Magnetic moments of Mg6MnNiO8 (P4/mmm)

The starting structure is Materials Project mp-1031818.

Method
VASP relaxed the atoms and the lattice in PBE+U, with PBE PAW potentials (O, Mg, Mn_pv, Ni_pv), a 520 eV cutoff, Gaussian smearing of 0.05 eV, U = 3.9 eV on Mn d, U = 6.2 eV on Ni d and 5×5×3 k-points along the computed cell's own vectors. r2SCAN was run once at that geometry, with no U, from the same starting spins. The spins are collinear and spin–orbit coupling is left out, so no moment has an orbital part. An atom's moment is the part within a sphere round it, so the atoms' moments needn't add up to the cell's. In a test, such moments on V to Ni lay typically 0.2 to 0.4 μB from measured ordered moments. In a test, a search of spin orders like the one below ended with antiparallel spins for three in four known antiferromagnets, and with parallel ones for seven in eight ferromagnets.

Computing times, on virtual CPUs of a shared Intel Xeon server
Method | k-points | Work | Runs | Total CPU time
PBE+U (VASP) | 5×5×3 | 1 cell of 16 atoms, relaxed | 5 | 11 min
r2SCAN (VASP) | 5×5×3 | 1 cell of 16 atoms, fixed geometry | 1 | 6.6 min
A total includes any relaxation, mostly from another method's geometry, and further runs for band edges, spin states, other properties or references, whose cells and meshes can differ.

The PBE+U formation energy is against the pure elements, each relaxed by the same method but with no U on Mn or Ni. It includes the fitted corrections of Wang et al. (2021) that the Materials Project uses: −0.687 eV for each O, −1.668 eV for each Mn and −2.541 eV for each Ni. In a test on known compounds, such values lay typically 0.05 eV per atom from measured enthalpies, and over 0.18 in one case of ten. It doesn't show whether the crystal is stable against other compounds.

Structure
The crystal is tetragonal, P4/mmm (No. 123), with a = 4.282 Å, c = 8.561 Å. These and the sites are of the conventional cell, and the computed one has 16 atoms.

Element | Site | Position | Spin moment in PBE+U (μB) | Spin moment in r2SCAN (μB)
O | 2g | 0, 0, 0.2573 | 0.00 | 0.00
O | 2h | 1/2, 1/2, 0.2500 | 0.00 | 0.00
O | 2f | 0, 1/2, 0 | 0.06 | 0.08
O | 2e | 0, 1/2, 1/2 | −0.06 | −0.08
Mg | 1c | 1/2, 1/2, 0 | 0.00 | 0.00
Mg | 1d | 1/2, 1/2, 1/2 | 0.00 | 0.00
Mg | 4i | 0, 1/2, 0.2537 | 0.00 | 0.00
Mn | 1a | 0, 0, 0 | 4.57 | 4.45
Ni | 1b | 0, 0, 1/2 | −1.76 | −1.62

Results
Net spin moment of the 16-atom cell: PBE+U gives 3.00 μB, r2SCAN gives 3.00 μB
Formation energy: PBE+U gives −2.696 eV/atom
Volume: PBE+U gives 9.81 Å³ per atom

In PBE+U the state given has antiparallel spins that don't cancel, and a gap at the computed k-points. Its spins started with sizes of 5 μB on Mn and 3 μB on Ni. The crystal was first relaxed from a start with parallel spins, and one other pattern of signs was then tried at that geometry. That lay 31 meV per atom of Mn or Ni below the first state, so it was relaxed in its turn and is the one given. The first had parallel spins, with a net moment of 7.00 μB for this cell. An order that wasn't tried may lie lower. The relaxation kept the symmetry of the atoms and their starting spins. Any distortions of under 0.02 Å were then averaged out.